Relaxed structures: La4CoNi3O10

In La4CoNi3O10, every Co atom was replaced by Zn, Pd or Pt. Each began in the structure of La4CoNi3O10, and the atoms and the lattice relaxed within its symmetry.

La4ZnNi3O10 (P-1), spin-polarized, relaxed in PBEsol (doubtful):
{"group": "P-1", "cell": {"a": 5.546, "b": 5.57, "c": 7.239, "alpha": 86.51, "beta": 89.18, "gamma": 89.64}, "sites": [["La", "2i", 0.0027, 0.5059, 0.7563], ["La", "2i", 0.4929, 0.0154, 0.7558], ["Ni", "1a", 0, 0, 0], ["Ni", "1e", 0.5, 0.5, 0], ["Ni", "1h", 0.5, 0.5, 0.5], ["O", "2i", 0.2053, 0.2801, 0.5276], ["O", "2i", 0.2204, 0.7508, 0.9571], ["O", "2i", 0.2547, 0.2225, 0.9998], ["O", "2i", 0.2825, 0.7932, 0.5373], ["O", "2i", 0.4278, 0.5494, 0.2481], ["Zn", "1b", 0, 0, 0.5]]}

La4ZnNi3O10 (P-1), spin-polarized, relaxed in r2SCAN:
{"group": "P-1", "cell": {"a": 5.609, "b": 5.614, "c": 7.461, "alpha": 93.26, "beta": 94.3, "gamma": 90.54}, "sites": [["La", "2i", 0.0143, 0.4845, 0.7496], ["La", "2i", 0.4805, 0.0148, 0.2486], ["Ni", "1a", 0, 0, 0], ["Ni", "1e", 0.5, 0.5, 0], ["Ni", "1h", 0.5, 0.5, 0.5], ["O", "2i", 0.1948, 0.2814, 0.4742], ["O", "2i", 0.1975, 0.7361, 0.0407], ["O", "2i", 0.2649, 0.191, 0.9612], ["O", "2i", 0.2787, 0.7978, 0.4549], ["O", "2i", 0.4414, 0.5659, 0.7533], ["Zn", "1b", 0, 0, 0.5]]}

La4Ni3PdO10 (P-1), spin-polarized, relaxed in PBEsol (doubtful):
{"group": "P-1", "cell": {"a": 5.523, "b": 5.559, "c": 7.35, "alpha": 85.18, "beta": 88.57, "gamma": 89.6}, "sites": [["La", "2i", 0.0043, 0.5171, 0.7587], ["La", "2i", 0.4947, 0.0242, 0.7571], ["Ni", "1a", 0, 0, 0], ["Ni", "1e", 0.5, 0.5, 0], ["Ni", "1h", 0.5, 0.5, 0.5], ["O", "2i", 0.1997, 0.2892, 0.545], ["O", "2i", 0.2213, 0.7516, 0.9593], ["O", "2i", 0.2551, 0.2219, 0.9977], ["O", "2i", 0.2996, 0.797, 0.5418], ["O", "2i", 0.4245, 0.5367, 0.2493], ["Pd", "1b", 0, 0, 0.5]]}

La4Ni3PdO10 (P-1), spin-polarized, relaxed in r2SCAN:
{"group": "P-1", "cell": {"a": 5.569, "b": 5.6, "c": 7.538, "alpha": 95.15, "beta": 92.64, "gamma": 90.08}, "sites": [["La", "2i", 0.0042, 0.4808, 0.7561], ["La", "2i", 0.4885, 0.0241, 0.2449], ["Ni", "1a", 0, 0, 0], ["Ni", "1e", 0.5, 0.5, 0], ["Ni", "1h", 0.5, 0.5, 0.5], ["O", "2i", 0.1934, 0.2864, 0.4485], ["O", "2i", 0.2063, 0.7451, 0.0435], ["O", "2i", 0.264, 0.2036, 0.9895], ["O", "2i", 0.295, 0.8008, 0.4552], ["O", "2i", 0.4246, 0.5428, 0.751], ["Pd", "1b", 0, 0, 0.5]]}

La4Ni3PtO10 (P-1), spin-polarized, relaxed in PBEsol (doubtful):
{"group": "P-1", "cell": {"a": 5.512, "b": 5.56, "c": 7.397, "alpha": 85.09, "beta": 88.5, "gamma": 89.88}, "sites": [["La", "2i", 0.0057, 0.5202, 0.7622], ["La", "2i", 0.4969, 0.0283, 0.7603], ["Ni", "1a", 0, 0, 0], ["Ni", "1e", 0.5, 0.5, 0], ["Ni", "1h", 0.5, 0.5, 0.5], ["O", "2i", 0.1964, 0.2896, 0.5512], ["O", "2i", 0.2259, 0.7551, 0.9616], ["O", "2i", 0.2528, 0.2264, 0.9958], ["O", "2i", 0.3019, 0.8012, 0.5445], ["O", "2i", 0.4224, 0.5326, 0.2491], ["Pt", "1b", 0, 0, 0.5]]}

La4Ni3PtO10 (P-1), spin-polarized, relaxed in r2SCAN:
{"group": "P-1", "cell": {"a": 5.567, "b": 5.598, "c": 7.578, "alpha": 95.25, "beta": 92.87, "gamma": 90.16}, "sites": [["La", "2i", 0.004, 0.4786, 0.7581], ["La", "2i", 0.4902, 0.0259, 0.2435], ["Ni", "1a", 0, 0, 0], ["Ni", "1e", 0.5, 0.5, 0], ["Ni", "1h", 0.5, 0.5, 0.5], ["O", "2i", 0.1925, 0.2867, 0.4438], ["O", "2i", 0.2073, 0.7452, 0.0421], ["O", "2i", 0.2641, 0.2042, 0.9899], ["O", "2i", 0.2975, 0.8027, 0.4535], ["O", "2i", 0.4236, 0.5402, 0.7506], ["Pt", "1b", 0, 0, 0.5]]}
